Computed properties of Fe5Al (C2/m)

The starting structure is a calculated one from the Alexandria database (agm003203392).

How was it computed?
GPAW relaxed the cell in PBEsol, with GPAW's PBE PAW data sets, plane waves to 550 eV, Gaussian smearing of 0.1 eV. That geometry also served for the hybrid HSE06 (VASP) and TASK (VASP). A copy was also relaxed with r2SCAN (VASP).

Computing times, on virtual CPUs of a shared Intel Xeon server
Method | k-points | One run
PBEsol (GPAW) | 14×14×7 | 6.4 min on 8 CPUs
TASK (VASP) | 14×14×7 | not given
r2SCAN (VASP) | 14×14×7 | not given
HSE06 (VASP) | 12×12×6 | not given
One run is the wall time to compute the 6-atom cell from scratch, at fixed geometry with those k-points, plus any analysis of its bands, orbitals and charges, which differs between methods. HSE06 (VASP) takes its exact exchange from every second k-point along each axis.

HSE06 tends to make a metal's bands too wide and its moments too large, so a GGA is often nearer to measurement. TASK is a meta-GGA for band gaps, whose exchange depends strongly on the kinetic energy density, with LDA correlation. The density of states is a broadened average over interpolated bands, and can be 20% or more from the value at the Fermi level itself. The spins were started parallel.

Where are the atoms?
The crystal is monoclinic (C2/m). Its primitive cell in POSCAR format:
Fe5Al
1.0
4.444 -1.4207 0.0256
4.444 1.4207 0.0256
-1.8376 0 5.3565
Al Fe
1 5
Direct
0 0 0.5
0 0 0
0.3255 0.3255 0.6702
0.6745 0.6745 0.3298
0.3314 0.3314 0.1569
0.6686 0.6686 0.8431

What does the calculation predict?
Formation energy (eV/atom): PBEsol gives −0.124
Spin moment per atom (μB): PBEsol gives 1.62, HSE06 gives 2.27, TASK gives 2.13, r2SCAN gives 2.09
Volume per atom (Å³): PBEsol gives 11.29
Density of states at E_F (states/eV per atom): PBEsol gives 0.84, HSE06 gives 0.41, TASK gives 0.66, r2SCAN gives 0.67

It has no band gap in PBEsol, and the states at the Fermi level are mainly Fe d. It has none in HSE06 either.